HfRuCu4 (F-43m)

HfRuCu4 was built from HfIrCu4 (F-43m) by replacing Ir by Ru.

Structure relaxed by r2SCAN in our DFT code. Relaxed separately: PBEsol (our DFT code).

Computing times, on virtual CPUs of a shared AMD EPYC server
Method | k-points | One run
r2SCAN (our DFT code) | 9×9×9 | 36 s on 1 CPU
PBEsol (our DFT code) | 9×9×9 | 28 s on 1 CPU
SCAN (GPAW) | 9×9×9 | not given
HSE06 (our DFT code) | 7×7×7 | 52 s on 4 CPUs
One run is the wall time to compute the 6-atom cell from scratch, at fixed geometry with those k-points, plus any analysis of its bands, orbitals and charges, which differs between methods.

The plasma energy is the unscreened one, from the bands' slopes on the Fermi surface, which was sampled on a fine grid of its own, and not on the k-mesh. It is not the plasmon's energy, which is shifted by transitions between bands. Among metals that have been measured, Drude fits to optical data mostly come within 10% of such values for simple and noble metals. They are up to about 40% lower for transition metals and their compounds, and lower still for strongly correlated ones. Spin-orbit coupling can matter with Hf: in tests on metals with 5d elements, it lowered the plasma energy by 5% typically and 17% at most. The resistivity is only the part that phonons cause in a perfect, ordered crystal, by the Boltzmann equation with harmonic phonons and no thermal expansion. In tests, half of 74 compounds measured 1.1 to 2 times r2SCAN's value, or 1.2 to 2.1 times PBEsol's, in part from their defects. A quarter measured more, carbides often several times as much, and a few about a third less than was computed. Spin-orbit coupling is left out, and can matter with Hf: in tests with Ta, W, Re, Ir and Pt, leaving it out put the resistivity 4 to 36% low. With a mean free path under about 3 nm a real metal's resistivity begins to saturate. That is left out, and may be why PBEsol puts titanium's and vanadium's about 25% high. Vanadium's is 60% high in r2SCAN, which makes its coupling too strong.

Cubic, F-43m (No. 216), with a = 6.797 Å
Cu 16e (0.125, 0.125, 0.625)
Hf 4a (0, 0, 0)
Ru 4c (1/4, 1/4, 1/4)

Property | r2SCAN | PBEsol
Formation energy (eV/atom) | −0.133 | −0.120
Volume per atom (Å³) | 13.09 | 12.90
Resistivity from phonons at 300 K (mean over directions), in μΩ cm | 76.3 | 66.4
Drude plasma energy (mean over directions), in eV | 2.47 | 2.56

It has no band gap in r2SCAN. It has none in HSE06 either. SOGGA11 in the program VASP disagrees on the volume per atom, giving 14.18 Å³.

At 0 K, r2SCAN finds no imaginary vibration in a supercell of 162 atoms.